Computed properties of InAlNBr (R3m)

InAlNBr was built from AgAlNCl (R3m; itself made from ZnO by substitution) by replacing Ag by Cu, then replacing Cl by Br, then replacing Cu by Na, then replacing Na by In.

How was it computed?
rev-vdW-DF2: plane-wave DFT (VASP), gave the structure
r2SCAN+rVV10: meta-GGA DFT (VASP), at the rev-vdW-DF2 geometry

Computing times, on virtual CPUs of a shared server
Method | k-points | One run
rev-vdW-DF2 (VASP) | 12×12×12 | 3.6 min on 1 CPU
r2SCAN+rVV10 (VASP) | 12×12×12 | 6.4 min on 2 CPUs
One run is the wall time to compute the 4-atom cell from scratch, at fixed geometry with those k-points, plus any analysis of its bands, orbitals and charges, which differs between methods.

A machine-learned potential finds that this structure, once disturbed, distorts and gains at least 161 meV per atom. The density of states is a broadened average over interpolated bands, and can be 20% or more from the value at the Fermi level itself. The formation energy's elemental references include the Br2 molecule. The Fermi velocity is from interpolated bands, which at times puts it 10 to 20% too low.

Where are the atoms?
The crystal is trigonal (R3m). Its primitive cell in JSON:
{"lattice_angstrom": [[-3.561, 0.0, 0.0], [1.7805, -3.0839, 0.0], [1.7805, 1.028, 7.7351]], "species": ["N", "Al", "Br", "In"], "fractional": [[0.2458, 0.6229, 0.8687], [0.0832, 0.5416, 0.6248], [0.1959, 0.098, 0.2939], [0.9751, 0.9875, 0.9626]]}

What does the calculation predict?
Formation energy (eV/atom): rev-vdW-DF2 gives −0.180
Volume per atom (Å³): rev-vdW-DF2 gives 21.24
Density of states at E_F (states/eV per atom): rev-vdW-DF2 gives 0.20, r2SCAN+rVV10 gives 0.18
Mean Fermi velocity (10⁵ m/s): rev-vdW-DF2 gives 5.3, r2SCAN+rVV10 gives 6.0

It has no band gap in rev-vdW-DF2.